NiTaMo4 (Cmmm)

This crystal was built from TiTaMo4 (Cmmm) by replacing Ti by Ni.

Structure relaxed by r2SCAN in the program VASP. Also run on that structure: RPA@r2SCAN (VASP). Relaxed separately: PBEsol (VASP) and the machine-learned potential PET-OMat-S.

Computing times, on virtual CPUs of a shared Intel Xeon server
Method | k-points | One run
r2SCAN (VASP) | 10×10×9 | not given
r2SCAN (GPAW) | 10×10×9 | 5 min on 8 CPUs
PBEsol (VASP) | 10×10×9 | not given
rMS-RPBEl (VASP) | 10×10×9 | not given
RPA@r2SCAN (VASP) | n/a | not given
PET-OMat-S | n/a | under 1 s on 1 CPU
One run is the wall time to compute the 6-atom cell from scratch, at fixed geometry with those k-points, plus any analysis of its bands, orbitals and charges, which differs between methods. The RPA's time for a cell covers about twenty starts of its program, on the primitive cell and several k-meshes, which count as one run.

The properties listed below are for a state with no moment on Ni. The RPA's numerical error is about 5 meV per atom in a crystal with a clear gap and 15 in one without, or at times three times that, so it doesn't resolve smaller differences. Its formation energies count from magnetic elements whose own energies can be 0.1 to 0.2 eV per atom off. The density of states is a broadened average over interpolated bands, and can be 20% or more from the value at the Fermi level itself.

data_NiTaMo4
_symmetry_space_group_name_H-M 'Cmmm'
_symmetry_Int_Tables_number 65
_cell_length_a 4.486
_cell_length_b 9.31
_cell_length_c 4.413
_cell_angle_alpha 90
_cell_angle_beta 90
_cell_angle_gamma 90
loop_
_atom_site_label
_atom_site_fract_x
_atom_site_fract_y
_atom_site_fract_z
Ni1 0 0 0
Mo1 0 0.3274 0
Mo2 0 0.1699 0.5
Ta1 0 0.5 0.5

At 0 K, PET-OMat-S finds no imaginary vibration in a supercell of 48 atoms. In r2SCAN it is unstable against its elements.

Method | Formation energy (eV/atom) | Volume per atom (Å³) | Bulk modulus (GPa) | Density of states at E_F (states/eV per atom)
r2SCAN | 0.136 | 15.36 | n/a | 1.05
PBEsol | 0.112 | 15.04 | n/a | 1.11
RPA@r2SCAN | 0.124 | n/a | n/a | n/a
PET-OMat-S | 0.100 | 15.50 | 212 | n/a

It has no band gap in r2SCAN, and the states at the Fermi level are mainly Mo d and Ni d.